Relaxed structures: Al5P3As2

One point defect at a time was put into Al5P3As2: P vacancy (site 3 of 3); As vacancy (site 2 of 2). The perfect cell has 30 atoms. Its lattice was held, and the atoms relaxed.

Al5P3As2 (Cm), relaxed in PBEsol (VASP):
{"group": "Cm", "cell": {"a": 6.802, "b": 3.927, "c": 16.194, "beta": 98.05}, "sites": [["Al", "2a", 0.0007, 0, 0.0024], ["Al", "2a", 0.1024, 0.5, 0.8072], ["Al", "2a", 0.2, 0, 0.6001], ["Al", "2a", 0.2977, 0.5, 0.3929], ["Al", "2a", 0.3992, 0, 0.1977], ["As", "2a", 0.2511, 0, 0.753], ["As", "2a", 0.3486, 0.5, 0.546], ["P", "2a", 0.0501, 0, 0.1502], ["P", "2a", 0.1516, 0.5, 0.955], ["P", "2a", 0.4486, 0, 0.3456]]}

A neutral P vacancy (site 3 of 3) in Al5P3As2 (Cm), 30-atom cell, spin-polarized, relaxed in PBEsol (VASP):
29
Lattice="-5.8909 -3.4011 0 0 -6.8023 0 1.9636 1.1337 16.0343" pbc="T T T"
P -3.875 -4.505 0.629
P -0.052 -4.501 0.628
P -1.961 -1.196 0.628
Al -3.901 -4.52 3.025
Al -0.038 -4.513 3.024
Al -1.963 -1.177 3.024
As -3.954 -9.058 3.92
As -1.967 -5.698 3.92
As 0.019 -2.257 3.941
Al -3.932 -9.064 6.401
Al -1.961 -5.675 6.401
Al 0.01 -2.262 6.43
As -3.914 -6.807 7.32
As 0.002 -6.789 7.32
As -1.969 -3.404 7.293
Al -3.911 -6.806 9.807
Al 0.005 -6.786 9.807
Al -1.972 -3.406 9.784
P -3.949 -4.547 10.592
P -0.001 -4.493 10.591
P -1.928 -1.155 10.591
Al -4.015 -4.585 12.995
Al -0.023 -4.415 12.992
Al -1.872 -1.213 12.992
P -3.94 -9.059 13.631
P -1.961 -5.685 13.631
Al 0 -2.268 15.622
Al -3.927 -9.068 15.987
Al -1.961 -5.669 15.987

A neutral As vacancy (site 2 of 2) in Al5P3As2 (Cm), 30-atom cell, spin-polarized, relaxed in PBEsol (VASP):
29
Lattice="-5.8909 -3.4011 0 0 -6.8023 0 1.9636 1.1337 16.0343" pbc="T T T"
P -1.967 -1.136 0.735
P -3.912 -4.539 0.764
P 0.004 -4.52 0.764
Al -1.958 -1.13 3.138
Al -3.912 -4.534 3.17
Al 0.009 -4.522 3.17
As -1.926 -5.688 4.068
As -3.936 -2.272 4.058
As 0.003 -2.225 4.068
Al -1.7 -5.867 6.566
Al -4.16 -2.402 6.555
Al -0.04 -1.94 6.566
As -3.951 -6.778 7.215
As -1.954 -3.434 7.215
Al -0.009 -0.005 9.515
Al -3.933 -6.802 9.655
Al -1.967 -3.406 9.655
P -0.003 -4.572 10.397
P -3.961 -4.519 10.397
P -1.944 -1.123 10.397
Al -0.002 -4.567 12.803
Al -3.957 -4.52 12.803
Al -1.948 -1.125 12.803
P -1.984 -5.662 13.587
P -3.917 -2.262 13.607
P -0.004 -2.288 13.587
Al -1.967 -5.663 15.991
Al -3.916 -2.261 16.017
Al 0.004 -2.273 15.991
